Relaxed structures: HfTiN2

The amount of C in HfTiN2 was varied, by putting it in place of one N atom (next to 2 Hf and 4 Ti) in cells of 32, 16 and 8 atoms. In each cell the atoms and the lattice relaxed.

C substituting for N (next to 2 Hf and 4 Ti) in HfTiN2 (P4/mmm), 6.25% C, relaxed in PBEsol (VASP):
{"group": "I4/mmm", "cell": {"a": 8.758, "c": 8.749}, "sites": [["C", "2b", 0, 0, 0.5], ["Hf", "4d", 0, 0.5, 0.25], ["Hf", "4e", 0, 0, 0.2479], ["Hf", "8f", 0.25, 0.25, 0.25], ["N", "2a", 0, 0, 0], ["N", "4c", 0, 0.5, 0], ["N", "8h", 0.2496, 0.2496, 0], ["N", "16n", 0, 0.2506, 0.2495], ["Ti", "8i", 0, 0.2506, 0], ["Ti", "8j", 0, 0.2442, 0.5]]}

C substituting for N (next to 2 Hf and 4 Ti) in HfTiN2 (P4/mmm), 12.5% C, relaxed in PBEsol (VASP):
{"group": "I4/mmm", "cell": {"a": 6.204, "c": 8.764}, "sites": [["C", "2b", 0, 0, 0.5], ["Hf", "4d", 0, 0.5, 0.25], ["Hf", "4e", 0, 0, 0.2469], ["N", "2a", 0, 0, 0], ["N", "4c", 0, 0.5, 0], ["N", "8f", 0.25, 0.25, 0.25], ["Ti", "8h", 0.2416, 0.2416, 0.5]]}

C substituting for N (next to 2 Hf and 4 Ti) in HfTiN2 (P4/mmm), 25% C, relaxed in PBEsol (VASP):
8
Lattice="3.0983 3.0983 0 3.0983 -3.0983 0 0 3.0983 -4.4178" pbc="T T T"
Hf 4.647 1.549 -4.414
Ti 3.098 0 -2.209
N 1.549 1.549 -2.209
C 4.647 1.549 -2.209
Ti 3.098 3.098 -2.209
N 0 0 0
N 3.098 0 0
Hf 4.647 1.549 -0.004
